Relaxed structures: Nb3AuN

In Nb3AuN, one Au atom in 7 was replaced by Al or In. All runs used one cell of 35 atoms, in which the atoms and the lattice relaxed.

Nb3AuN (R-3m), relaxed in r2SCAN:
{"group": "R-3m", "cell": {"a": 6.001, "c": 7.338}, "sites": [["Au", "3a", 0, 0, 0], ["N", "3b", 0, 0, 0.5], ["Nb", "9e", 0, 0.5, 0]]}

Nb3AuN (R-3m), relaxed in PBEsol:
{"group": "R-3m", "cell": {"a": 5.958, "c": 7.289}, "sites": [["Au", "3a", 0, 0, 0], ["N", "3b", 0, 0, 0.5], ["Nb", "9e", 0, 0.5, 0]]}

Nb3AuN (R-3m), relaxed in r2SCAN+SOC:
{"group": "R-3m", "cell": {"a": 5.995, "c": 7.336}, "sites": [["Au", "3a", 0, 0, 0], ["N", "3b", 0, 0, 0.5], ["Nb", "9e", 0, 0.5, 0]]}

Al substituting for Au in Nb3AuN (R-3m), 1 in 7, relaxed in r2SCAN:
{"group": "R-3", "cell": {"a": 15.855, "c": 7.352}, "sites": [["Al", "3a", 0, 0, 0], ["Au", "18f", 0.0467, 0.8078, 0.6607], ["N", "3b", 0, 0, 0.5], ["N", "18f", 0.048, 0.8082, 0.1681], ["Nb", "9e", 0, 0.5, 0], ["Nb", "18f", 0.0218, 0.9041, 0.3313], ["Nb", "18f", 0.0223, 0.4064, 0.3406], ["Nb", "18f", 0.0697, 0.2119, 0.0031]]}

Al substituting for Au in Nb3AuN (R-3m), 1 in 7, relaxed in PBEsol:
{"group": "R-3", "cell": {"a": 15.755, "c": 7.299}, "sites": [["Al", "3a", 0, 0, 0], ["Au", "18f", 0.0473, 0.8083, 0.6639], ["N", "3b", 0, 0, 0.5], ["N", "18f", 0.0478, 0.8088, 0.1675], ["Nb", "9e", 0, 0.5, 0], ["Nb", "18f", 0.0233, 0.4055, 0.3359], ["Nb", "18f", 0.0235, 0.9047, 0.3331], ["Nb", "18f", 0.071, 0.2135, 0.0006]]}

Al substituting for Au in Nb3AuN (R-3m), 1 in 7, relaxed in r2SCAN+SOC:
{"group": "R-3", "cell": {"a": 15.848, "c": 7.349}, "sites": [["Al", "3a", 0, 0, 0], ["Au", "18f", 0.0466, 0.8077, 0.6601], ["N", "3b", 0, 0, 0.5], ["N", "18f", 0.0481, 0.8082, 0.1682], ["Nb", "9e", 0, 0.5, 0], ["Nb", "18f", 0.0215, 0.9038, 0.3316], ["Nb", "18f", 0.0219, 0.4064, 0.3417], ["Nb", "18f", 0.0696, 0.2119, 0.0034]]}

Al substituting for Au in Nb3AuN (R-3m), 1 in 7, relaxed in HSE06:
{"group": "R-3", "cell": {"a": 15.781, "c": 7.324}, "sites": [["Al", "3a", 0, 0, 0], ["Au", "18f", 0.0458, 0.8071, 0.6575], ["N", "3b", 0, 0, 0.5], ["N", "18f", 0.0483, 0.8079, 0.1681], ["Nb", "9e", 0, 0.5, 0], ["Nb", "18f", 0.0191, 0.9029, 0.3296], ["Nb", "18f", 0.0218, 0.4078, 0.3445], ["Nb", "18f", 0.0686, 0.2117, 0.0063]]}

In substituting for Au in Nb3AuN (R-3m), 1 in 7, relaxed in r2SCAN:
{"group": "R-3", "cell": {"a": 15.902, "c": 7.36}, "sites": [["Au", "18f", 0.0471, 0.8086, 0.6658], ["In", "3a", 0, 0, 0], ["N", "3b", 0, 0, 0.5], ["N", "18f", 0.048, 0.8091, 0.167], ["Nb", "9e", 0, 0.5, 0], ["Nb", "18f", 0.0237, 0.9034, 0.3368], ["Nb", "18f", 0.0238, 0.4052, 0.3343], ["Nb", "18f", 0.0721, 0.2167, 0.9996]]}

In substituting for Au in Nb3AuN (R-3m), 1 in 7, relaxed in PBEsol:
{"group": "R-3", "cell": {"a": 15.787, "c": 7.305}, "sites": [["Au", "18f", 0.0472, 0.8088, 0.6663], ["In", "3a", 0, 0, 0], ["N", "3b", 0, 0, 0.5], ["N", "18f", 0.0478, 0.8093, 0.1669], ["Nb", "9e", 0, 0.5, 0], ["Nb", "18f", 0.0237, 0.9033, 0.3372], ["Nb", "18f", 0.0238, 0.405, 0.3335], ["Nb", "18f", 0.0724, 0.2172, 0.9997]]}

In substituting for Au in Nb3AuN (R-3m), 1 in 7, relaxed in r2SCAN+SOC:
{"group": "R-3", "cell": {"a": 15.893, "c": 7.353}, "sites": [["Au", "18f", 0.0472, 0.8087, 0.6659], ["In", "3a", 0, 0, 0], ["N", "3b", 0, 0, 0.5], ["N", "18f", 0.048, 0.8091, 0.1669], ["Nb", "9e", 0, 0.5, 0], ["Nb", "18f", 0.0237, 0.9032, 0.3371], ["Nb", "18f", 0.0237, 0.4051, 0.3343], ["Nb", "18f", 0.0722, 0.2169, 0.9997]]}

In substituting for Au in Nb3AuN (R-3m), 1 in 7, relaxed in HSE06:
{"group": "R-3", "cell": {"a": 15.822, "c": 7.329}, "sites": [["Au", "18f", 0.047, 0.8084, 0.665], ["In", "3a", 0, 0, 0], ["N", "3b", 0, 0, 0.5], ["N", "18f", 0.0481, 0.809, 0.1672], ["Nb", "9e", 0, 0.5, 0], ["Nb", "18f", 0.0231, 0.903, 0.3367], ["Nb", "18f", 0.0235, 0.4053, 0.3353], ["Nb", "18f", 0.0718, 0.2164, 0]]}
